Crystal record: TaTe2Se2 (Pma2)

TaTe2Se2 was built from TaTe4 (P4/mcc) by replacing 50% of the Te by Se in an ordered pattern.

How was it computed?
r2SCAN: meta-GGA DFT (our DFT code), gave the structure
PBEsol: plane-wave DFT (our DFT code), relaxed for itself
PBEsol+SOC: plane-wave DFT (GPAW), at the r2SCAN geometry
MACE-MPA-0: machine-learned potential, relaxed for itself

Computing times, on virtual CPUs of a shared AMD EPYC server
Method | k-points | One run
r2SCAN (our DFT code) | 5×5×5 | 2.2 min on 1 CPU
r2SCAN (VASP) | 5×5×5 | not given
PBEsol (our DFT code) | 5×5×5 | 80 s on 1 CPU
PBEsol+SOC (GPAW) | 5×5×5 | not given
r2SCAN+rVV10 (VASP) | 5×5×5 | not given
HLE17 (VASP) | 5×5×5 | not given
HSE06 (VASP) | 3×3×3 | not given
MACE-MPA-0 | n/a | under 1 s on 1 CPU
One run is the wall time to compute the 10-atom cell from scratch, at fixed geometry with those k-points, plus any analysis of its bands, orbitals and charges, which differs between methods.

The density of states is a broadened average over interpolated bands, and can be 20% or more from the value at the Fermi level itself.

Where are the atoms?
data_TaTe2Se2
_symmetry_space_group_name_H-M 'Pma2'
_symmetry_Int_Tables_number 28
_cell_length_a 6.668
_cell_length_b 6.309
_cell_length_c 6.323
_cell_angle_alpha 90
_cell_angle_beta 90
_cell_angle_gamma 90
loop_
_atom_site_label
_atom_site_fract_x
_atom_site_fract_y
_atom_site_fract_z
Se1 0.25 0.3028 0.868
Te1 0.25 0.6505 0.138
Se2 0.25 0.1133 0.3195
Te2 0.75 0.157 0.6696
Ta1 0 0 0.0049

What does the calculation predict?
Property | r2SCAN | PBEsol | PBEsol+SOC | MACE-MPA-0
Formation energy (eV/atom) | −0.421 | −0.412 | n/a | −0.404
Volume per atom (Å³) | 26.60 | 25.39 | n/a | 26.47
Bulk modulus (GPa) | n/a | n/a | n/a | 35
Density of states within 0.4 eV of E_F (states/eV per atom) | 0.29 | 0.31 | 0.33 | n/a

It has no band gap in r2SCAN, and the states at the Fermi level are mainly Ta d, Te p and Se p.

What is known of its stability?
At 0 K, MACE-MPA-0 finds no imaginary vibration in a supercell of 80 atoms. Its r2SCAN energy of mixing from TaTe4 and TaSe4 in the P4/mcc structure is −6 meV/atom.